Tetragonal In4LaCd from first principles

This crystal was built from Mg4ScAg (P4/mmm) by replacing Sc by La, then replacing Ag by Cd, then replacing Mg by In.

r2SCAN: meta-GGA DFT (our DFT code), gave the structure
PBEsol: plane-wave DFT (our DFT code), relaxed for itself
PET-OMAD-S: machine-learned potential, relaxed for itself
OFR2: meta-GGA DFT (VASP), relaxed for itself

Computing times, on virtual CPUs of a shared AMD EPYC server
Method | k-points | One run
r2SCAN (our DFT code) | 10×10×3 | 27 s on 1 CPU
PBEsol (our DFT code) | 10×10×3 | 26 s on 1 CPU
SCAN (VASP) | 10×10×3 | not given
OFR2 (VASP) | 10×10×3 | not given
HSE06 (our DFT code) | 8×8×3 | 37 s on 4 CPUs
PET-OMAD-S | n/a | under 1 s on 1 CPU
One run is the wall time to compute the 6-atom cell from scratch, at fixed geometry with those k-points, plus any analysis of its bands, orbitals and charges, which differs between methods.

The cell's proportions changed by 29% as it relaxed. OFR2 is an orbital-free form of r2SCAN, made for metals, which takes the density's Laplacian in place of the kinetic energy density. The density of states is a broadened average over interpolated bands, and can be 20% or more from the value at the Fermi level itself.

data_In4LaCd
_symmetry_space_group_name_H-M 'P4/mmm'
_symmetry_Int_Tables_number 123
_cell_length_a 3.961
_cell_length_b 3.961
_cell_length_c 10.2
_cell_angle_alpha 90
_cell_angle_beta 90
_cell_angle_gamma 90
loop_
_atom_site_label
_atom_site_fract_x
_atom_site_fract_y
_atom_site_fract_z
In1 0 0 0.3489
In2 0.5 0.5 0.2045
La1 0 0 0
Cd1 0.5 0.5 0.5

At 0 K, r2SCAN finds no imaginary vibration at the zone centre, though PET-OMAD-S finds almost no stiffness against one strain.

Method | Formation energy (eV/atom) | Volume per atom (Å³) | Density of states at E_F (states/eV per atom) | Highest phonon at Γ (cm⁻¹)
r2SCAN | −0.256 | 26.68 | 0.57 | 128
PBEsol | −0.214 | 25.65 | 0.56 | 126
PET-OMAD-S | −0.234 | 25.74 | n/a | 134
OFR2 | −0.241 | 25.90 | 0.58 | n/a

It has no band gap in r2SCAN, and the states at the Fermi level are mainly In p and La d. It has none in HSE06 either.